Relaxed structures: FePt2Ga

In FePt2Ga, every Pt atom was replaced by Co, Ni or Au. Each began in the structure of FePt2Ga, and the atoms and the lattice relaxed within its symmetry.

FePt2Ga (I4/mmm), spin-polarized, relaxed in LDA (GPAW):
{"group": "I4/mmm", "cell": {"a": 3.869, "c": 7.248}, "sites": [["Fe", "2a", 0, 0, 0], ["Ga", "2b", 0, 0, 0.5], ["Pt", "4d", 0, 0.5, 0.25]]}

FeCo2Ga (Fm-3m), spin-polarized, relaxed in PBEsol (VASP):
{"group": "Fm-3m", "cell": {"a": 5.634}, "sites": [["Co", "8c", 0.25, 0.25, 0.25], ["Fe", "4a", 0, 0, 0], ["Ga", "4b", 0, 0, 0.5]]}

FeNi2Ga (I4/mmm), spin-polarized, relaxed in r2SCAN (VASP) (doubtful: it relaxed to a cell whose proportions differ from the given one's by over 8%):
{"group": "I4/mmm", "cell": {"a": 3.818, "c": 6.384}, "sites": [["Fe", "2a", 0, 0, 0], ["Ga", "2b", 0, 0, 0.5], ["Ni", "4d", 0, 0.5, 0.25]]}

FeAu2Ga (Fm-3m), spin-polarized, not the ground state, relaxed in LDA (GPAW):
{"group": "Fm-3m", "cell": {"a": 6.208}, "sites": [["Au", "8c", 0.25, 0.25, 0.25], ["Fe", "4a", 0, 0, 0], ["Ga", "4b", 0, 0, 0.5]]}

FeNi2Ga (I4/mmm), held on the lattice of FePt2Ga, spin-polarized, relaxed in PBEsol (VASP):
{"group": "I4/mmm", "cell": {"a": 3.9, "c": 7.326}, "sites": [["Fe", "2a", 0, 0, 0], ["Ga", "2b", 0, 0, 0.5], ["Ni", "4d", 0, 0.5, 0.25]]}

FeNi2Ga (I4/mmm), held on the lattice of FePt2Ga, spin-polarized, relaxed in r2SCAN (VASP):
{"group": "I4/mmm", "cell": {"a": 3.928, "c": 7.395}, "sites": [["Fe", "2a", 0, 0, 0], ["Ga", "2b", 0, 0, 0.5], ["Ni", "4d", 0, 0.5, 0.25]]}
